NaMg2InSe4 (I-42m)

The starting structure is a calculated one from the Alexandria database (agm004778182).

HSE06: hybrid DFT (our DFT code), gave the structure
r2SCAN: meta-GGA DFT (our DFT code), relaxed for itself
PET-OMAD-S: machine-learned potential, relaxed for itself
r2SCAN+D3(BJ): meta-GGA DFT (GPAW), at the HSE06 geometry

Computing times, on virtual CPUs of a shared AMD EPYC server
Method | k-points | One run
HSE06 (our DFT code) | 5×5×5 | 71 s on 4 CPUs
r2SCAN (our DFT code) | 5×5×5 | 53 s on 1 CPU
r2SCAN+D3(BJ) (GPAW) | 5×5×5 | not given
DD-PBE0 (our DFT code) | 3×3×3 | 67 s on 1 CPU
PET-OMAD-S | n/a | under 1 s on 1 CPU
One run is the wall time to compute the 8-atom cell from scratch, at fixed geometry with those k-points, plus any analysis of its bands, orbitals and charges, which differs between methods. One run of DD-PBE0 (our DFT code) leaves out the run for its permittivity.

Band gap (eV): HSE06 gives 2.97, r2SCAN gives 2.58, r2SCAN+D3(BJ) gives 2.57
Formation energy (eV/atom): HSE06 gives −1.165, r2SCAN gives −1.217, PET-OMAD-S gives −0.974
Volume per atom (Å³): HSE06 gives 28.41, r2SCAN gives 28.28, PET-OMAD-S gives 28.11
Bulk modulus (GPa): PET-OMAD-S gives 38
Harmonic-mean electron mass (m_e): r2SCAN gives 0.238
Harmonic-mean hole mass (m_e): r2SCAN gives 0.65
Shear modulus (GPa): PET-OMAD-S gives 10
Debye temperature from elasticity (K): PET-OMAD-S gives 181

In HSE06 the gap is direct.

At 0 K, HSE06 finds no imaginary vibration at the zone centre.

The crystal is tetragonal, I-42m (No. 121), with a = 6.241 Å, c = 11.668 Å. Its sites are Na 2a (0, 0, 0); Mg 4d (0, 1/2, 1/4); Se 8i (0.266, 0.266, 0.1335); In 2b (0, 0, 1/2). Na has 4 Se at 2.81 Å; Mg has 4 Se at 2.60 Å; In has 4 Se at 2.59 Å.